Crystal record: YSmCuO4 (I4mm)

YSmCuO4 was modelled from LaSmCuO4 (I4mm; itself made from Sm2CuO4 by substitution) by replacing La by Y.

PBE: plane-wave DFT (VASP), gave the structure
MACE-MPA-0: machine-learned potential, relaxed for itself

Computing times, on virtual CPUs of a shared server
Method | k-points | One run
PBE (VASP) | 9×9×9 | 5.3 min on 16 CPUs
MACE-MPA-0 | n/a | under 1 s on 1 CPU
One run is the wall time to compute the 7-atom cell from scratch, at fixed geometry with those k-points, plus any analysis of its bands, orbitals and charges, which differs between methods.

A machine-learned potential finds that this structure, once disturbed, distorts and gains at least 11 meV per atom. The density of states is a broadened average over interpolated bands, and can be 20% or more from the value at the Fermi level itself. PBE often misses the gap of magnetic compounds like this one. PBE: Without U the 4f levels lie too near the Fermi level. The spins were started parallel, and another order may lie lower.

The crystal is tetragonal (I4mm). Its primitive cell in extended XYZ format, in Å:
7
Lattice="-3.9001 0 0 0 3.9001 0 1.9501 -1.9501 -5.9349" pbc="T T T"
O -1.95 0 -2.926
O 0 1.95 -2.926
O 0 1.95 -0.002
O -1.95 0 -0.002
Cu 0 0 -0.025
Y -1.95 1.95 -1.799
Sm 0 0 -4.189

Property | PBE | MACE-MPA-0
Formation energy (eV/atom) | −2.549 | −2.793
Spin moment per atom (μB) | 0.69 | n/a
Volume per atom (Å³) | 12.90 | 13.06
Bulk modulus (GPa) | n/a | 146
Density of states at E_F (states/eV per atom) | 0.76 | n/a

It has no band gap in PBE, and the states at the Fermi level are mainly Sm f.

At 0 K, MACE-MPA-0 finds it unstable, with imaginary vibration in a supercell of 56 atoms (down to 113i cm⁻¹).